Relaxed structures: Cu2MnGaSe4

A uniaxial stress strained Cu2MnGaSe4 along [001]. Positive strain is tensile. The atoms and the rest of the lattice relaxed, so that the only stress is the imposed one.

Cu2MnGaSe4 (I-4), spin-polarized, relaxed in PBEsol (VASP):
{"group": "I-4", "cell": {"a": 5.522, "c": 11.189}, "sites": [["Cu", "2a", 0, 0, 0], ["Cu", "2d", 0, 0.5, 0.75], ["Ga", "2b", 0, 0, 0.5], ["Mn", "2c", 0, 0.5, 0.25], ["Se", "8g", 0.2419, 0.25, 0.8749]]}

Cu2MnGaSe4 (I-4), -1% uniaxial strain along [001], spin-polarized, relaxed in PBEsol (VASP):
{"group": "I-4", "cell": {"a": 5.546, "c": 11.077}, "sites": [["Cu", "2a", 0, 0, 0], ["Cu", "2d", 0, 0.5, 0.75], ["Ga", "2b", 0, 0, 0.5], ["Mn", "2c", 0, 0.5, 0.25], ["Se", "8g", 0.242, 0.2501, 0.8748]]}

Cu2MnGaSe4 (I-4), -0.5% uniaxial strain along [001], spin-polarized, relaxed in PBEsol (VASP):
{"group": "I-4", "cell": {"a": 5.534, "c": 11.133}, "sites": [["Cu", "2a", 0, 0, 0], ["Cu", "2d", 0, 0.5, 0.75], ["Ga", "2b", 0, 0, 0.5], ["Mn", "2c", 0, 0.5, 0.25], ["Se", "8g", 0.2419, 0.25, 0.8749]]}

Cu2MnGaSe4 (I-4), +0.5% uniaxial strain along [001], spin-polarized, relaxed in PBEsol (VASP):
{"group": "I-4", "cell": {"a": 5.511, "c": 11.244}, "sites": [["Cu", "2a", 0, 0, 0], ["Cu", "2d", 0, 0.5, 0.75], ["Ga", "2b", 0, 0, 0.5], ["Mn", "2c", 0, 0.5, 0.25], ["Se", "8g", 0.2418, 0.2499, 0.875]]}

Cu2MnGaSe4 (I-4), +1% uniaxial strain along [001], spin-polarized, relaxed in PBEsol (VASP):
{"group": "I-4", "cell": {"a": 5.499, "c": 11.3}, "sites": [["Cu", "2a", 0, 0, 0], ["Cu", "2d", 0, 0.5, 0.75], ["Ga", "2b", 0, 0, 0.5], ["Mn", "2c", 0, 0.5, 0.25], ["Se", "8g", 0.2418, 0.2499, 0.8751]]}

Cu2MnGaSe4 (I-4), +1% uniaxial strain along [001], other dimensions held, spin-polarized, relaxed in PBEsol (VASP):
{"group": "I-4", "cell": {"a": 5.522, "c": 11.3}, "sites": [["Cu", "2a", 0, 0, 0], ["Cu", "2d", 0, 0.5, 0.75], ["Ga", "2b", 0, 0, 0.5], ["Mn", "2c", 0, 0.5, 0.25], ["Se", "8g", 0.2419, 0.25, 0.8751]]}
